Relaxed structures: TiIn3

One point defect at a time was put into TiIn3: Ti vacancy; In-on-Ti antisite; C interstitial. The perfect cell has 36 atoms. Its lattice was held, and the atoms relaxed.

TiIn3 (I4/mmm), relaxed in PBEsol:
{"group": "I4/mmm", "cell": {"a": 4.156, "c": 9.502}, "sites": [["In", "2b", 0, 0, 0.5], ["In", "4d", 0, 0.5, 0.25], ["Ti", "2a", 0, 0, 0]]}

A neutral Ti vacancy in TiIn3 (I4/mmm), 36-atom cell, relaxed in r2SCAN:
{"group": "I4/mmm", "cell": {"a": 12.556, "c": 9.597}, "sites": [["In", "2b", 0, 0, 0.5], ["In", "4d", 0, 0.5, 0.25], ["In", "8h", 0.1596, 0.1596, 0], ["In", "8j", 0, 0.334, 0.5], ["In", "16k", 0.1673, 0.3327, 0.25], ["In", "16n", 0, 0.1687, 0.25], ["Ti", "8h", 0.1652, 0.1652, 0.5], ["Ti", "8i", 0, 0.3323, 0]]}

A neutral Ti vacancy in TiIn3 (I4/mmm), 36-atom cell, relaxed in PBEsol:
{"group": "I4/mmm", "cell": {"a": 12.469, "c": 9.502}, "sites": [["In", "2b", 0, 0, 0.5], ["In", "4d", 0, 0.5, 0.25], ["In", "8h", 0.159, 0.159, 0], ["In", "8j", 0, 0.334, 0.5], ["In", "16k", 0.1674, 0.3326, 0.25], ["In", "16n", 0, 0.1687, 0.2507], ["Ti", "8h", 0.1656, 0.1656, 0.5], ["Ti", "8i", 0, 0.3328, 0]]}

A neutral In-on-Ti antisite in TiIn3 (I4/mmm), 36-atom cell, relaxed in r2SCAN:
{"group": "I4/mmm", "cell": {"a": 12.556, "c": 9.597}, "sites": [["In", "2a", 0, 0, 0], ["In", "2b", 0, 0, 0.5], ["In", "4d", 0, 0.5, 0.25], ["In", "8h", 0.1718, 0.1718, 0], ["In", "8j", 0, 0.3352, 0.5], ["In", "16k", 0.1665, 0.3335, 0.25], ["In", "16n", 0, 0.1713, 0.252], ["Ti", "8h", 0.1613, 0.1613, 0.5], ["Ti", "8i", 0, 0.334, 0]]}

A neutral In-on-Ti antisite in TiIn3 (I4/mmm), 36-atom cell, relaxed in PBEsol:
{"group": "I4/mmm", "cell": {"a": 12.469, "c": 9.502}, "sites": [["In", "2a", 0, 0, 0], ["In", "2b", 0, 0, 0.5], ["In", "4d", 0, 0.5, 0.25], ["In", "8h", 0.1716, 0.1716, 0], ["In", "8j", 0, 0.335, 0.5], ["In", "16k", 0.1666, 0.3334, 0.25], ["In", "16n", 0, 0.1712, 0.2523], ["Ti", "8h", 0.1616, 0.1616, 0.5], ["Ti", "8i", 0, 0.3344, 0]]}

A neutral C interstitial in TiIn3 (I4/mmm), 36-atom cell, relaxed in r2SCAN:
{"group": "Immm", "cell": {"a": 9.597, "b": 12.556, "c": 12.556}, "sites": [["C", "2d", 0, 0.5, 0], ["In", "2b", 0, 0.5, 0.5], ["In", "4f", 0.2391, 0, 0.5], ["In", "4h", 0, 0.1685, 0.5], ["In", "4j", 0, 0.5, 0.1832], ["In", "8l", 0, 0.1668, 0.1678], ["In", "8m", 0.2452, 0, 0.1644], ["In", "8n", 0.2499, 0.3329, 0.5], ["In", "16o", 0.2494, 0.1667, 0.3327], ["Ti", "2a", 0, 0, 0], ["Ti", "4g", 0, 0.3382, 0], ["Ti", "4i", 0, 0, 0.3344], ["Ti", "8l", 0, 0.3314, 0.3348]]}

A neutral C interstitial in TiIn3 (I4/mmm), 36-atom cell, relaxed in PBEsol:
{"group": "Immm", "cell": {"a": 9.502, "b": 12.469, "c": 12.469}, "sites": [["C", "2a", 0, 0, 0], ["In", "2c", 0, 0, 0.5], ["In", "4e", 0.2397, 0.5, 0.5], ["In", "4h", 0, 0.3317, 0.5], ["In", "4i", 0, 0, 0.1829], ["In", "8l", 0, 0.333, 0.1676], ["In", "8m", 0.2453, 0.5, 0.1639], ["In", "8n", 0.2498, 0.1675, 0.5], ["In", "16o", 0.2494, 0.3337, 0.3325], ["Ti", "2d", 0, 0.5, 0], ["Ti", "4g", 0, 0.1625, 0], ["Ti", "4j", 0, 0.5, 0.3342], ["Ti", "8l", 0, 0.1686, 0.335]]}
